Relaxed structures: PtCuAl4

In PtCuAl4, one Al atom in 16 was replaced by Zn, Sn or Pb. All runs used one cell of 24 atoms, in which the atoms and the lattice relaxed.

Zn substituting for Al in PtCuAl4 (I422), 1 in 16, relaxed in PBE (VASP):
24
Lattice="0.001 6.1207 -4.9663 0.0346 6.1543 5.0063 6.1543 0.0346 5.0063" pbc="T T T"
Al 0.97 4.026 -1.225
Al 2.119 7.115 -1.237
Cu 3.095 3.086 0.029
Cu 3.095 9.211 0.047
Zn 0.957 2.129 1.257
Al 5.224 4.017 1.277
Al 2.137 5.193 1.258
Al 4.049 7.104 1.296
Al 1.018 8.223 1.277
Al 2.139 11.338 1.278
Pt 3.125 3.115 2.525
Cu 0.03 6.147 2.507
Cu 6.156 6.146 2.524
Pt 3.106 9.228 2.541
Al 0.982 4.028 3.746
Al 5.213 2.139 3.773
Al 4.044 5.22 3.774
Al 2.126 7.122 3.79
Al 5.215 8.272 3.778
Al 4.056 11.352 3.786
Pt 6.168 6.17 5.019
Pt 6.161 12.27 5.035
Al 5.191 4.084 6.263
Al 4.058 7.137 6.282

Sn substituting for Al in PtCuAl4 (I422), 1 in 16, relaxed in PBE (VASP):
24
Lattice="0.0001 6.1526 -5.0086 0.0444 6.1969 5.0611 6.1969 0.0444 5.0611" pbc="T T T"
Al 0.985 4.066 -1.29
Al 2.176 7.129 -1.193
Pt 0.045 6.173 0.015
Cu 3.14 9.251 0.062
Sn 0.85 2.26 1.272
Al 5.257 4.049 1.298
Al 2.173 5.25 1.282
Al 4.057 7.134 1.314
Al 1.023 8.283 1.298
Al 2.177 11.39 1.303
Cu 0.056 6.167 2.534
Pt 3.162 3.14 2.561
Cu 6.195 6.17 2.565
Pt 3.134 9.262 2.582
Al 5.242 2.134 3.732
Al 4.105 5.232 3.814
Al 2.178 7.13 3.789
Al 4.119 11.399 3.844
Al 1.02 4.065 3.873
Al 5.24 8.322 3.886
Cu 3.181 9.309 5.093
Pt 6.211 12.342 5.096
Al 5.103 4.247 6.333
Al 4.114 7.174 6.354

Pb substituting for Al in PtCuAl4 (I422), 1 in 16, relaxed in PBE (VASP):
24
Lattice="0.0198 6.1676 -5.0328 0.07 6.2177 5.0923 6.2177 0.07 5.0923" pbc="T T T"
Al 1.014 4.083 -1.329
Al 2.221 7.157 -1.184
Pt 0.082 6.184 0.009
Cu 3.196 9.277 0.076
Pb 0.766 2.365 1.281
Al 5.311 4.058 1.31
Al 2.22 5.274 1.293
Al 4.095 7.149 1.328
Al 1.084 8.285 1.31
Al 2.213 11.438 1.319
Cu 0.092 6.173 2.545
Pt 3.224 3.16 2.59
Cu 6.23 6.183 2.579
Pt 3.185 9.287 2.611
Al 5.283 2.132 3.728
Al 4.148 5.261 3.812
Al 2.212 7.148 3.804
Al 1.069 4.066 3.926
Al 5.285 8.355 3.95
Al 4.178 11.439 3.901
Cu 3.256 9.357 5.134
Pt 6.279 12.362 5.123
Al 4.988 4.431 6.373
Al 4.149 7.226 6.394
